Relaxed structures: KV2Cl6

In KV2Cl6, a fraction x of the Cl atoms was replaced by Br. Every composition used one cell of 9 atoms with 6 of these sites, and the atoms and the lattice relaxed.

KV2Cl6 (P-31m), spin-polarized, relaxed in PBEsol (GPAW):
{"group": "P-31m", "cell": {"a": 6.152, "c": 7.033}, "sites": [["Cl", "6k", 0, 0.36, 0.3063], ["K", "1a", 0, 0, 0], ["V", "2d", "1/3", "2/3", 0.5]]}

KV2Br2Cl4 (C2), spin-polarized, relaxed in PBEsol (GPAW):
{"group": "C2", "cell": {"a": 6.355, "b": 10.74, "c": 7.12, "beta": 93.53}, "sites": [["Br", "4c", 0.1941, 0.8176, 0.7165], ["Cl", "4c", 0.1505, 0.4944, 0.69], ["Cl", "4c", 0.1964, 0.1764, 0.6823], ["K", "2a", 0, 0.0339, 0], ["V", "2b", 0, 0.3292, 0.5], ["V", "2b", 0, 0.6599, 0.5]]}

KV2Br3Cl3 (Cm), spin-polarized, relaxed in PBEsol (GPAW):
{"group": "Cm", "cell": {"a": 6.341, "b": 11.031, "c": 7.138, "beta": 90.34}, "sites": [["Br", "2a", 0.3755, 0, 0.7224], ["Br", "4b", 0.1829, 0.176, 0.2935], ["Cl", "2a", 0.1461, 0.5, 0.3245], ["Cl", "4b", 0.3253, 0.3135, 0.687], ["K", "2a", 0.4424, 0.5, 0.9868], ["V", "4b", 0.0097, 0.3339, 0.5026]]}

KV2Br5Cl (Cm), spin-polarized, relaxed in PBEsol (GPAW):
{"group": "Cm", "cell": {"a": 6.574, "b": 11.132, "c": 7.27, "beta": 92.59}, "sites": [["Br", "2a", 0.3501, 0, 0.2977], ["Br", "4b", 0.1998, 0.1839, 0.7074], ["Br", "4b", 0.3155, 0.3226, 0.3065], ["Cl", "2a", 0.1352, 0.5, 0.6845], ["K", "2a", 0.4755, 0.5, 0.9849], ["V", "4b", 0.0044, 0.3349, 0.5026]]}

KV2Br6 (P-31m), spin-polarized, relaxed in PBEsol (GPAW):
{"group": "P-31m", "cell": {"a": 6.566, "c": 7.351}, "sites": [["Br", "6k", 0, 0.3635, 0.3023], ["K", "1a", 0, 0, 0], ["V", "2d", "1/3", "2/3", 0.5]]}
